Computed properties of ScCo2Pb (Fm-3m)

ScCo2Pb was built from ScCo2Sn (Fm-3m) by replacing Sn by Pb.

Our DFT code relaxed the cell in PBEsol, with our DFT code's soft PAW datasets, plane waves to 420 eV, Gaussian smearing of 0.1 eV. That geometry also served for r2SCAN+SOC (VASP). A copy was also relaxed with the hybrid HSE06 (our DFT code) and the machine-learned potential PET-OMat-S.

Computing times, on virtual CPUs of a shared AMD EPYC server
Method | k-points | One run
PBEsol (our DFT code) | 12×12×12 | 27 s on 1 CPU
r2SCAN+SOC (VASP) | 12×12×12 | not given
v2-sregTM (VASP) | 12×12×12 | not given
r2SCAN (VASP) | 12×12×12 | not given
HSE06 (our DFT code) | 10×10×10 | 32 s on 12 CPUs
HSE03 (our DFT code) | 10×10×10 | 30 s on 12 CPUs
PET-OMat-S | n/a | under 1 s on 1 CPU
PBEsol+DMFT (w2dynamics) | 16×16×16 | not given
One run is the wall time to compute the 4-atom cell from scratch, at fixed geometry with those k-points, plus any analysis of its bands, orbitals and charges, which differs between methods. DMFT's k-points and times are for primitive cells, which can have fewer atoms, and one run covers its bands and all the iterations of its loop.

HSE06 tends to make a metal's bands too wide and its moments too large, so a GGA is often nearer to measurement. The density of states is a broadened average over interpolated bands, and can be 20% or more from the value at the Fermi level itself. Bulk ScCo2Pb was computed with parallel spins. At its relaxed geometry under PBEsol, one antiparallel start ends within 15 meV per magnetic atom, so the true order is left open.

The crystal is cubic (Fm-3m). Its primitive cell in extended XYZ format, in Å:
4
Lattice="0 3.1058 3.1058 3.1058 0 3.1058 3.1058 3.1058 0" pbc="T T T"
Sc 0 0 0
Co 1.553 1.553 1.553
Co 4.659 4.659 4.659
Pb 3.106 3.106 3.106

At 0 K, PBEsol finds no imaginary vibration at the zone centre.

Formation energy (eV/atom): PBEsol gives −0.135, PET-OMat-S gives −0.111
Spin moment per atom (μB): PBEsol gives 0.27, HSE06 gives 0.79, r2SCAN+SOC gives 0.34
Volume per atom (Å³): PBEsol gives 14.98, PET-OMat-S gives 15.72
Bulk modulus (GPa): PBEsol gives 143, PET-OMat-S gives 132
Density of states at E_F (states/eV per atom): PBEsol gives 0.41, HSE06 gives 0.47, r2SCAN+SOC gives 0.57
Shear modulus (GPa): PBEsol gives 69, PET-OMat-S gives 69

It has no band gap in PBEsol, and the states at the Fermi level are mainly Co d. It has none in HSE06 or HSE03 either. r2SCAN in the program VASP disagrees on the density of states at E_F, giving 0.75 states/eV per atom. Dynamical mean-field theory (PBEsol+DMFT in w2dynamics; U = 7.3 eV and J = 0.88 eV on Co d) describes the paramagnet at 600 K. Such results depend on U and J. The paramagnet is a metal whose quasiparticles are damped, so its mass enhancement is rough. It has a mass enhancement of 2.1 and no large unscreened d moment.